Relaxed structures: In4Al2NAs5

Hydrostatic pressure was applied to In4Al2NAs5. The atoms and the lattice relaxed at each pressure.

In4Al2NAs5 (P3m1), relaxed in r2SCAN+D3(BJ) (GPAW):
{"group": "P3m1", "cell": {"a": 4.066, "c": 19.998}, "sites": [["Al", "1a", 0, 0, 0.1909], ["Al", "1c", "2/3", "1/3", 0.6615], ["As", "1a", 0, 0, 0.6228], ["As", "1a", 0, 0, 0.9659], ["As", "1c", "2/3", "1/3", 0.1484], ["As", "1c", "2/3", "1/3", 0.4404], ["As", "1c", "2/3", "1/3", 0.7839], ["In", "1a", 0, 0, 0.4912], ["In", "1a", 0, 0, 0.8356], ["In", "1c", "2/3", "1/3", 0.0174], ["In", "1c", "2/3", "1/3", 0.3093], ["N", "1a", 0, 0, 0.2838]]}

In4Al2NAs5 (P3m1), at 1.5 GPa, relaxed in r2SCAN (VASP):
{"group": "P3m1", "cell": {"a": 4.056, "c": 19.971}, "sites": [["Al", "1a", 0, 0, 0.1909], ["Al", "1c", "2/3", "1/3", 0.6614], ["As", "1a", 0, 0, 0.623], ["As", "1a", 0, 0, 0.9658], ["As", "1c", "2/3", "1/3", 0.1485], ["As", "1c", "2/3", "1/3", 0.4404], ["As", "1c", "2/3", "1/3", 0.7836], ["In", "1a", 0, 0, 0.4914], ["In", "1a", 0, 0, 0.8355], ["In", "1c", "2/3", "1/3", 0.0175], ["In", "1c", "2/3", "1/3", 0.3093], ["N", "1a", 0, 0, 0.2837]]}

In4Al2NAs5 (P3m1), at 1.5 GPa, relaxed in PBEsol (GPAW):
{"group": "P3m1", "cell": {"a": 4.044, "c": 19.915}, "sites": [["Al", "1a", 0, 0, 0.1909], ["Al", "1c", "2/3", "1/3", 0.6612], ["As", "1a", 0, 0, 0.6224], ["As", "1a", 0, 0, 0.9659], ["As", "1c", "2/3", "1/3", 0.1482], ["As", "1c", "2/3", "1/3", 0.4402], ["As", "1c", "2/3", "1/3", 0.784], ["In", "1a", 0, 0, 0.4912], ["In", "1a", 0, 0, 0.8358], ["In", "1c", "2/3", "1/3", 0.0175], ["In", "1c", "2/3", "1/3", 0.3092], ["N", "1a", 0, 0, 0.2847]]}

In4Al2NAs5 (P3m1), at 3 GPa, relaxed in r2SCAN (VASP):
{"group": "P3m1", "cell": {"a": 4.028, "c": 19.869}, "sites": [["Al", "1a", 0, 0, 0.1908], ["Al", "1c", "2/3", "1/3", 0.6614], ["As", "1a", 0, 0, 0.6229], ["As", "1a", 0, 0, 0.9656], ["As", "1c", "2/3", "1/3", 0.1484], ["As", "1c", "2/3", "1/3", 0.4402], ["As", "1c", "2/3", "1/3", 0.7834], ["In", "1a", 0, 0, 0.4916], ["In", "1a", 0, 0, 0.8356], ["In", "1c", "2/3", "1/3", 0.0177], ["In", "1c", "2/3", "1/3", 0.3094], ["N", "1a", 0, 0, 0.284]]}

In4Al2NAs5 (P3m1), at 3 GPa, relaxed in PBEsol (GPAW):
{"group": "P3m1", "cell": {"a": 4.015, "c": 19.813}, "sites": [["Al", "1a", 0, 0, 0.1909], ["Al", "1c", "2/3", "1/3", 0.6611], ["As", "1a", 0, 0, 0.6223], ["As", "1a", 0, 0, 0.9657], ["As", "1c", "2/3", "1/3", 0.1481], ["As", "1c", "2/3", "1/3", 0.44], ["As", "1c", "2/3", "1/3", 0.7837], ["In", "1a", 0, 0, 0.4914], ["In", "1a", 0, 0, 0.8359], ["In", "1c", "2/3", "1/3", 0.0177], ["In", "1c", "2/3", "1/3", 0.3092], ["N", "1a", 0, 0, 0.2849]]}

In4Al2NAs5 (P3m1), at 3 GPa, relaxed in r2SCAN+D3(BJ) (GPAW):
{"group": "P3m1", "cell": {"a": 4.009, "c": 19.792}, "sites": [["Al", "1a", 0, 0, 0.1909], ["Al", "1c", "2/3", "1/3", 0.6613], ["As", "1a", 0, 0, 0.6227], ["As", "1a", 0, 0, 0.9656], ["As", "1c", "2/3", "1/3", 0.1482], ["As", "1c", "2/3", "1/3", 0.4401], ["As", "1c", "2/3", "1/3", 0.7834], ["In", "1a", 0, 0, 0.4916], ["In", "1a", 0, 0, 0.8358], ["In", "1c", "2/3", "1/3", 0.0177], ["In", "1c", "2/3", "1/3", 0.3094], ["N", "1a", 0, 0, 0.2844]]}

In4Al2NAs5 (P3m1), at 4.5 GPa, relaxed in r2SCAN (VASP):
{"group": "P3m1", "cell": {"a": 4.002, "c": 19.777}, "sites": [["Al", "1a", 0, 0, 0.1908], ["Al", "1c", "2/3", "1/3", 0.6613], ["As", "1a", 0, 0, 0.6229], ["As", "1a", 0, 0, 0.9655], ["As", "1c", "2/3", "1/3", 0.1483], ["As", "1c", "2/3", "1/3", 0.44], ["As", "1c", "2/3", "1/3", 0.7831], ["In", "1a", 0, 0, 0.4919], ["In", "1a", 0, 0, 0.8357], ["In", "1c", "2/3", "1/3", 0.0178], ["In", "1c", "2/3", "1/3", 0.3094], ["N", "1a", 0, 0, 0.2842]]}

In4Al2NAs5 (P3m1), at 4.5 GPa, relaxed in PBEsol (GPAW):
{"group": "P3m1", "cell": {"a": 3.988, "c": 19.722}, "sites": [["Al", "1a", 0, 0, 0.1909], ["Al", "1c", "2/3", "1/3", 0.6611], ["As", "1a", 0, 0, 0.6223], ["As", "1a", 0, 0, 0.9655], ["As", "1c", "2/3", "1/3", 0.148], ["As", "1c", "2/3", "1/3", 0.4398], ["As", "1c", "2/3", "1/3", 0.7834], ["In", "1a", 0, 0, 0.4916], ["In", "1a", 0, 0, 0.836], ["In", "1c", "2/3", "1/3", 0.0178], ["In", "1c", "2/3", "1/3", 0.3092], ["N", "1a", 0, 0, 0.2852]]}
